Relaxed structures: Mg2Ge

In Mg2Ge, one Mg atom in 32 was replaced by Al or Ga. All runs used one cell of 48 atoms, in which the atoms and the lattice relaxed.

Al substituting for Mg in Mg2Ge (Fm-3m), 1 in 32, relaxed in r2SCAN (our DFT code):
{"group": "I-43m", "cell": {"a": 12.703}, "sites": [["Al", "2a", 0, 0, 0], ["Ge", "8c", 0.121, 0.121, 0.879], ["Ge", "24g", 0.1248, 0.3744, 0.6256], ["Mg", "6b", 0, 0, 0.5], ["Mg", "8c", 0.2499, 0.2499, 0.7501], ["Mg", "12d", 0, 0.25, 0.5], ["Mg", "12e", 0, 0, 0.2508], ["Mg", "24g", 0.0012, 0.2498, 0.2498]]}

Al substituting for Mg in Mg2Ge (Fm-3m), 1 in 32, relaxed in PBEsol (our DFT code):
{"group": "I-43m", "cell": {"a": 12.696}, "sites": [["Al", "2a", 0, 0, 0], ["Ge", "8c", 0.1208, 0.1208, 0.8792], ["Ge", "24g", 0.1247, 0.3743, 0.6257], ["Mg", "6b", 0, 0, 0.5], ["Mg", "8c", 0.2496, 0.2496, 0.7504], ["Mg", "12d", 0, 0.25, 0.5], ["Mg", "12e", 0, 0, 0.251], ["Mg", "24g", 0.0013, 0.2497, 0.2497]]}

Al substituting for Mg in Mg2Ge (Fm-3m), 1 in 32, relaxed in LDA (VASP):
{"group": "I-43m", "cell": {"a": 12.551}, "sites": [["Al", "2a", 0, 0, 0], ["Ge", "8c", 0.121, 0.121, 0.879], ["Ge", "24g", 0.1247, 0.3743, 0.6257], ["Mg", "6b", 0, 0, 0.5], ["Mg", "8c", 0.2497, 0.2497, 0.7503], ["Mg", "12d", 0, 0.25, 0.5], ["Mg", "12e", 0, 0, 0.2512], ["Mg", "24g", 0.0013, 0.2497, 0.2497]]}

Ga substituting for Mg in Mg2Ge (Fm-3m), 1 in 32, spin-polarized, relaxed in r2SCAN (our DFT code):
{"group": "I-43m", "cell": {"a": 12.717}, "sites": [["Ga", "2a", 0, 0, 0], ["Ge", "8c", 0.123, 0.123, 0.877], ["Ge", "24g", 0.1252, 0.1252, 0.3748], ["Mg", "6b", 0, 0, 0.5], ["Mg", "8c", 0.2488, 0.2488, 0.2488], ["Mg", "12d", 0, 0.25, 0.5], ["Mg", "12e", 0, 0, 0.2491], ["Mg", "24g", 0, 0.2499, 0.2499]]}

Ga substituting for Mg in Mg2Ge (Fm-3m), 1 in 32, spin-polarized, relaxed in PBEsol (our DFT code):
{"group": "I-43m", "cell": {"a": 12.71}, "sites": [["Ga", "2a", 0, 0, 0], ["Ge", "8c", 0.1227, 0.1227, 0.8773], ["Ge", "24g", 0.1251, 0.3747, 0.6253], ["Mg", "6b", 0, 0, 0.5], ["Mg", "8c", 0.2491, 0.2491, 0.2491], ["Mg", "12d", 0, 0.25, 0.5], ["Mg", "12e", 0, 0, 0.2493], ["Mg", "24g", 0.0001, 0.2498, 0.2498]]}

Ga substituting for Mg in Mg2Ge (Fm-3m), 1 in 32, spin-polarized, relaxed in LDA (VASP):
{"group": "I-43m", "cell": {"a": 12.564}, "sites": [["Ga", "2a", 0, 0, 0], ["Ge", "8c", 0.1228, 0.1228, 0.8772], ["Ge", "24g", 0.1251, 0.3747, 0.6253], ["Mg", "6b", 0, 0, 0.5], ["Mg", "8c", 0.2492, 0.2492, 0.2492], ["Mg", "12d", 0, 0.25, 0.5], ["Mg", "12e", 0, 0, 0.2493], ["Mg", "24g", 0.0003, 0.2498, 0.2498]]}
